Monoclinic Co2Rh3NiAl6 from first principles

This crystal was built from Co5NiAl6 (P2/m; itself made from CoAl by substitution) by replacing 60% of the Co by Cu in an ordered pattern, then replacing Cu by Rh.

Method
We optimised the atoms and lattice with plane-wave r2SCAN in VASP, keeping the symmetry. For comparison we relaxed it with the machine-learned potential PET-OMat-S.

Computing times, on virtual CPUs of a shared Intel Xeon server
Method | k-points | One run
r2SCAN (VASP) | 5×10×4 | not given
r2SCAN (GPAW) | 5×10×4 | 7.2 min on 8 CPUs
OFR2 (VASP) | 5×10×4 | not given
PET-OMat-S | n/a | under 1 s on 1 CPU
PBEsol+DMFT (w2dynamics) | 12×6×4 | not given
One run is the wall time to compute the 12-atom cell from scratch, at fixed geometry with those k-points, plus any analysis of its bands, orbitals and charges, which differs between methods. DMFT's k-points and times are for primitive cells, which can have fewer atoms, and one run covers its bands and all the iterations of its loop.

The properties listed below are for a state with no moment on Co or Ni. The density of states is a broadened average over interpolated bands, and can be 20% or more from the value at the Fermi level itself.

Structure
The crystal is monoclinic (Pm). Its primitive cell in POSCAR format:
Co2Rh3NiAl6
1.0
-2.1228 0 -6.2148
0 2.9104 0
8.2571 0 0.1377
Al Rh Co Ni
6 3 2 1
Direct
0.6739 0 0.912
0.336 0 0.5836
0.9863 0 0.7486
0.0022 0 0.2481
0.6792 0 0.4286
0.3225 0 0.0794
0.3265 0.5 0.8304
0.6708 0.5 0.1682
0.3378 0.5 0.3337
0.6642 0.5 0.6693
0.9968 0.5 0.9975
0.0037 0.5 0.5007

Properties
Property | Method and value
Formation energy (eV/atom) | r2SCAN gives −0.862, PET-OMat-S gives −0.828
Volume per atom (Å³) | r2SCAN gives 12.37, PET-OMat-S gives 12.70
Bulk modulus (GPa) | PET-OMat-S gives 176
Density of states within 0.4 eV of E_F (states/eV per atom) | r2SCAN gives 0.42

It has no band gap in r2SCAN, and the states at the Fermi level are mainly Co d and Rh d. Dynamical mean-field theory (PBEsol+DMFT in w2dynamics; U = 7.3 eV and J = 0.88 eV on Co d; U = 8.5 eV and J = 0.93 eV on Ni d; U = 4.5 eV and J = 0.67 eV on Rh d) describes the paramagnet at 600 K. Such results depend on U and J. The paramagnet is a Fermi liquid. It has a mass enhancement of 1.3 and no large unscreened d moment.

Stability
At 0 K, PET-OMat-S finds no imaginary vibration in a supercell of 24 atoms.